Relaxed structures: AgAl

In AgAl, every Ag atom was replaced by Cu or Rh. Each began in the structure of AgAl, and the atoms and the lattice relaxed within its symmetry.

AgAl (P63/mmc), relaxed in PW91 (SIESTA):
{"group": "P6_3/mmc", "cell": {"a": 2.98, "c": 8.955}, "sites": [["Ag", "2c", "1/3", "2/3", 0.25], ["Al", "2a", 0, 0, 0]]}

CuAl (P63/mmc), relaxed in PBEsol (our DFT code):
{"group": "P6_3/mmc", "cell": {"a": 2.75, "c": 8.125}, "sites": [["Al", "2a", 0, 0, 0], ["Cu", "2c", "1/3", "2/3", 0.25]]}

CuAl (P63/mmc), relaxed in LDA (Quantum ESPRESSO):
{"group": "P6_3/mmc", "cell": {"a": 2.721, "c": 8.019}, "sites": [["Al", "2a", 0, 0, 0], ["Cu", "2c", "1/3", "2/3", 0.25]]}

CuAl (P63/mmc), relaxed in r2SCAN (our DFT code):
{"group": "P6_3/mmc", "cell": {"a": 2.748, "c": 8.164}, "sites": [["Al", "2a", 0, 0, 0], ["Cu", "2c", "1/3", "2/3", 0.25]]}

CuAl (P63/mmc), relaxed in PW91 (SIESTA):
{"group": "P6_3/mmc", "cell": {"a": 2.786, "c": 8.248}, "sites": [["Al", "2a", 0, 0, 0], ["Cu", "2c", "1/3", "2/3", 0.25]]}

RhAl (P63/mmc), relaxed in LDA (Quantum ESPRESSO):
{"group": "P6_3/mmc", "cell": {"a": 2.827, "c": 7.783}, "sites": [["Al", "2a", 0, 0, 0], ["Rh", "2c", "1/3", "2/3", 0.25]]}

RhAl (P63/mmc), relaxed in PW91 (SIESTA):
{"group": "P6_3/mmc", "cell": {"a": 2.898, "c": 7.89}, "sites": [["Al", "2a", 0, 0, 0], ["Rh", "2c", "1/3", "2/3", 0.25]]}

CuAl (P63/mmc), held on the lattice of AgAl, relaxed in PBEsol (our DFT code):
{"group": "P6_3/mmc", "cell": {"a": 2.924, "c": 8.779}, "sites": [["Al", "2a", 0, 0, 0], ["Cu", "2c", "1/3", "2/3", 0.25]]}

CuAl (P63/mmc), held on the lattice of AgAl, relaxed in LDA (Quantum ESPRESSO):
{"group": "P6_3/mmc", "cell": {"a": 2.899, "c": 8.664}, "sites": [["Al", "2a", 0, 0, 0], ["Cu", "2c", "1/3", "2/3", 0.25]]}

CuAl (P63/mmc), held on the lattice of AgAl, relaxed in r2SCAN (our DFT code):
{"group": "P6_3/mmc", "cell": {"a": 2.926, "c": 8.894}, "sites": [["Al", "2a", 0, 0, 0], ["Cu", "2c", "1/3", "2/3", 0.25]]}

CuAl (P63/mmc), held on the lattice of AgAl, relaxed in PW91 (SIESTA):
{"group": "P6_3/mmc", "cell": {"a": 2.98, "c": 8.956}, "sites": [["Al", "2a", 0, 0, 0], ["Cu", "2c", "1/3", "2/3", 0.25]]}
